Crystal record: HfTiZn2 (P4mm)

This crystal was built from HfTiIn2 (P4mm; itself made from TiCd by substitution) by replacing In by Zn.

The geometry is from PBEsol (Quantum ESPRESSO, 50 Ry cutoff) under symmetry constraints. Values from the machine-learned potential SevenNet-0 and PBE (VASP) follow a separate relaxation.

Computing times, on virtual CPUs of a shared server
Method | k-points | One run
PBEsol (Quantum ESPRESSO) | 13×13×5 | 82 s on 4 CPUs
PBE (VASP) | 13×13×5 | not given
SevenNet-0 | n/a | under 1 s on 1 CPU
One run is the wall time to compute the 4-atom cell from scratch, at fixed geometry with those k-points, plus any analysis of its bands, orbitals and charges, which differs between methods.

The density of states is a broadened average over interpolated bands, and can be 20% or more from the value at the Fermi level itself. In a related crystal, the mean Fermi velocity still moved on a denser k-mesh. The Fermi velocity is from interpolated bands, which at times puts it 10 to 20% too low.

The crystal is tetragonal (P4mm). Its primitive cell in fractional coordinates:
a, b, c = 2.949, 2.949, 7.509 Å; α, β, γ = 90°, 90°, 90°
Ti 0.5 0.5 0.6469
Zn 0 0 0.8905
Zn 0.5 0.5 0.0949
Hf 0 0 0.3678

Formation energy (eV/atom): PBEsol gives −0.149, SevenNet-0 gives −0.174
Volume per atom (Å³): PBEsol gives 16.33, SevenNet-0 gives 17.10, PBE gives 17.15
Bulk modulus (GPa): SevenNet-0 gives 101
Density of states at E_F (states/eV per atom): PBEsol gives 0.75, PBE gives 0.80
Mean Fermi velocity (10⁵ m/s): PBEsol gives 3.0, PBE gives 2.9

It has no band gap in PBEsol, and the states at the Fermi level are mainly Ti d and Hf d.

At 0 K, SevenNet-0 finds no imaginary vibration in a supercell of 64 atoms.